Trigonal LiAgPbMnCl6 from first principles

LiAgPbMnCl6 was modelled from Ag2PbMnCl6 (R3) by replacing 50% of the Ag by Li in an ordered pattern.

Our DFT code relaxed the cell in HSE06, with our DFT code's soft PAW datasets, plane waves to 420 eV, Gaussian smearing of 0.02 eV, and energies, forces and stresses corrected to twice the k-points along each axis by r2SCAN's change. That geometry also served for PBEsol+SOC (VASP). A copy was also relaxed with r2SCAN (our DFT code).

Computing times, on virtual CPUs of a shared AMD EPYC server
Method | k-points | One run
HSE06 (our DFT code) | 3×3×3 | 80 s on 2 CPUs
r2SCAN (our DFT code) | 5×5×5 | 2.6 min on 1 CPU
PBEsol+SOC (VASP) | 5×5×5 | not given
r2SCAN+rVV10 (our DFT code) | 5×5×5 | 2.1 min on 2 CPUs
HISS (our DFT code) | 3×3×3 | 1.7 min on 2 CPUs
PBEsol+DMFT (w2dynamics) | 6×6×6 | not given
One run is the wall time to compute the 10-atom cell from scratch, at fixed geometry with those k-points, plus any analysis of its bands, orbitals and charges, which differs between methods. Semilocal runs correct the energies, forces and stresses of HSE06 (our DFT code) and HISS (our DFT code) for a coarse k-mesh, and a single run's time leaves them out. DMFT's k-points and times are for primitive cells, which can have fewer atoms, and one run covers its bands and all the iterations of its loop.

The formation energy's elemental references include antiferromagnetic fcc Mn. The HSE06 k-mesh is coarse, which can put its gap about 0.05 eV off. Bulk LiAgPbMnCl6 was computed with parallel spins. At its relaxed geometry under PBEsol, the lower of two antiparallel starts ends within 15 meV per magnetic atom, so the true order is left open.

The crystal is trigonal (R3). Its primitive cell in extended XYZ format, in Å:
10
Lattice="3.3343 1.9251 6.6572 -3.3343 1.9251 6.6572 0 -3.8502 6.6572" pbc="T T T"
Cl 2.495 0.007 11.336
Cl -1.241 -2.164 11.336
Cl -1.254 2.157 11.336
Cl 1.04 -1.864 7.538
Cl -2.134 0.031 7.538
Cl 1.094 1.833 7.538
Mn 0 0 6.15
Li 0 0 19.654
Ag 0 0 11.978
Pb 0 0 15.88

Property | HSE06 | r2SCAN | PBEsol+SOC
Band gap (eV) | 4.36 | 3.14 | 1.86
Formation energy (eV/atom) | −1.349 | −1.425 | n/a
Spin moment per atom (μB) | 0.50 | 0.50 | 0.50
Volume per atom (Å³) | 25.64 | 25.06 | n/a
Bulk modulus (GPa) | 26 | 29 | n/a

Dynamical mean-field theory (PBEsol+DMFT in w2dynamics; U = 6.8 eV and J = 0.76 eV on Mn d; a static U of 4 eV on Cl p) describes the paramagnet at 600 K. Such results depend on U and J, and a gap is typically 0.6 eV off. The paramagnet is an insulator, whose states are 9% Mn d just below the gap and 2% just above. It has a gap of about 4.0 eV and unscreened d moments of up to 4.9 μB.

At 0 K, PBEsol in our DFT code finds no imaginary vibration at the zone centre.